La2Co4ZnGe3 (P-4m2)

This crystal was derived from La2Rh4ZnGe3 (P-4m2) by replacing Rh by Co.

How was it computed?
r2SCAN: meta-GGA DFT (our DFT code), gave the structure
HSE06: hybrid DFT (our DFT code), relaxed for itself
PBEsol: plane-wave DFT (our DFT code), relaxed for itself
MACE-MPA-0: machine-learned potential, relaxed for itself

Computing times, on virtual CPUs of a shared Intel Xeon server
Method | k-points | One run
r2SCAN (our DFT code) | 7×7×3 | 2 min on 1 CPU
PBEsol (our DFT code) | 7×7×3 | 60 s on 1 CPU
TM (VASP) | 7×7×3 | not given
TPSS (VASP) | 7×7×3 | not given
HSE06 (our DFT code) | 7×7×3 | 2.7 min on 4 CPUs
MACE-MPA-0 | n/a | under 1 s on 1 CPU
One run is the wall time to compute the 10-atom cell from scratch, at fixed geometry with those k-points, plus any analysis of its bands, orbitals and charges, which differs between methods.

The properties listed below are for a state with no moment on Co. HSE06 tends to make a metal's bands too wide and its moments too large, so a GGA is often nearer to measurement. The density of states is a broadened average over interpolated bands, and can be 20% or more from the value at the Fermi level itself.

Where are the atoms?
{"space_group": "P-4m2 (No. 115)", "abc_angstrom": [4.094, 4.094, 9.945], "angles": [90, 90, 90], "sites": [["Zn", "1c", 0.5, 0.5, 0.5], ["Ge", "1d", 0, 0, 0.5], ["Ge", "2g", 0.5, 0, 0.1238], ["Co", "1a", 0, 0, 0], ["Co", "1b", 0.5, 0.5, 0], ["Co", "2g", 0.5, 0, 0.3688], ["La", "2g", 0, 0.5, 0.2512]]}

What does the calculation predict?
Property | r2SCAN | HSE06 | PBEsol | MACE-MPA-0
Formation energy (eV/atom) | −0.364 | −0.222 | −0.489 | −0.476
Volume per atom (Å³) | 16.67 | 16.52 | 16.26 | 16.95
Bulk modulus (GPa) | n/a | n/a | 131 | 104
Density of states at E_F (states/eV per atom) | 0.88 | 0.61 | 0.93 | n/a
Shear modulus (GPa) | n/a | n/a | 38 | 38
Debye temperature from elasticity (K) | n/a | n/a | 286 | 288
Highest phonon at Γ (cm⁻¹) | 251 | n/a | 261 | 248

It has no band gap in r2SCAN. It has none in HSE06 either.

What is known of its stability?
At 0 K, r2SCAN finds no imaginary vibration at the zone centre.